Relaxed structures: SrLaCuO4

The amount of N in SrLaCuO4 was varied, by putting it in place of one O atom (next to 1 Cu and 1 La) in cells of 35, 14 and 7 atoms. In each cell the atoms and the lattice relaxed.

SrLaCuO4 (I4mm), relaxed in PBEsol (VASP):
{"group": "I4mm", "cell": {"a": 3.828, "c": 12.321}, "sites": [["Cu", "2a", 0, 0, 0.9977], ["La", "2a", 0, 0, 0.6394], ["O", "2a", 0, 0, 0.1634], ["O", "2a", 0, 0, 0.8286], ["O", "4b", 0, 0.5, 0.0052], ["Sr", "2a", 0, 0, 0.3607]]}

SrLaCuO4 (I4mm), relaxed in PBE (GPAW):
{"group": "I4mm", "cell": {"a": 3.887, "c": 12.554}, "sites": [["Cu", "2a", 0, 0, 0.9976], ["La", "2a", 0, 0, 0.6395], ["O", "2a", 0, 0, 0.1647], ["O", "2a", 0, 0, 0.8265], ["O", "4b", 0, 0.5, 0.0056], ["Sr", "2a", 0, 0, 0.3604]]}

SrLaCuO4 (I4mm), relaxed in MS2 (VASP):
{"group": "I4mm", "cell": {"a": 3.847, "c": 12.354}, "sites": [["Cu", "2a", 0, 0, 0.9981], ["La", "2a", 0, 0, 0.6392], ["O", "2a", 0, 0, 0.1627], ["O", "2a", 0, 0, 0.8289], ["O", "4b", 0, 0.5, 0.0052], ["Sr", "2a", 0, 0, 0.3606]]}

N substituting for O (next to 1 Cu and 1 La) in SrLaCuO4 (I4mm), 5% N, relaxed in PBEsol (VASP):
{"group": "I4", "cell": {"a": 8.571, "c": 12.282}, "sites": [["Cu", "2a", 0, 0, 0.1915], ["Cu", "8c", 0.0998, 0.7001, 0.6978], ["La", "2a", 0, 0, 0.8438], ["La", "8c", 0.0987, 0.7023, 0.3395], ["N", "2a", 0, 0, 0.0314], ["O", "2a", 0, 0, 0.3637], ["O", "4b", 0, 0.5, 0.2054], ["O", "8c", 0.098, 0.7018, 0.5294], ["O", "8c", 0.0998, 0.1994, 0.2032], ["O", "8c", 0.1004, 0.1997, 0.7071], ["O", "8c", 0.1027, 0.6971, 0.8621], ["Sr", "2a", 0, 0, 0.5618], ["Sr", "8c", 0.1009, 0.6985, 0.0601]]}

N substituting for O (next to 1 Cu and 1 La) in SrLaCuO4 (I4mm), 12.5% N, relaxed in PBEsol (VASP):
14
Lattice="-3.8423 3.8423 0 -3.8412 -3.8412 0 1.9206 1.9206 6.1193" pbc="T T T"
Cu -3.842 0.001 0.039
Cu 0 0 0.073
Sr -1.921 -1.921 1.713
Sr -1.921 1.921 1.713
N 0 0 2.032
O -3.842 0.001 2.085
O -1.921 -1.921 4.131
O -1.921 1.921 4.157
La -3.842 0.001 4.405
La 0 0 4.385
O -1.922 -0.004 6.055
O -3.846 1.921 6.055
O 0.004 1.922 6.055
O -1.921 3.846 6.055

N substituting for O (next to 1 Cu and 1 La) in SrLaCuO4 (I4mm), 25% N, relaxed in PBEsol (VASP):
7
Lattice="0 -3.8482 0 -3.8482 0 0 1.9241 -1.9241 -6.1163" pbc="T T T"
Cu -1.924 -1.924 -6.029
Sr 0 -3.848 -4.397
N -1.924 -1.924 -4.096
O 0 -3.848 -1.963
La -1.924 -1.924 -1.729
O -1.924 -3.848 -0.067
O 0 -1.924 -0.067

N substituting for O (next to 1 Cu and 1 La) in SrLaCuO4 (I4mm), 25% N, relaxed in PBE (GPAW):
7
Lattice="0 -3.9201 0 -3.9201 0 0 1.9601 -1.9601 -6.2018" pbc="T T T"
Cu -1.96 -1.96 -6.115
Sr 0 -3.92 -4.457
N -1.96 -1.96 -4.146
O 0 -3.92 -2.002
La -1.96 -1.96 -1.739
O -1.96 -3.92 -0.073
O 0 -1.96 -0.073

N substituting for O (next to 1 Cu and 1 La) in SrLaCuO4 (I4mm), 25% N, relaxed in MS2 (VASP):
7
Lattice="0 -3.8523 0 -3.8523 0 0 1.9262 -1.9262 -6.1506" pbc="T T T"
Cu -1.926 -1.926 -6.07
Sr 0 -3.852 -4.419
N -1.926 -1.926 -4.103
O 0 -3.852 -1.965
La -1.926 -1.926 -1.765
O -1.926 -3.852 -0.065
O 0 -1.926 -0.065
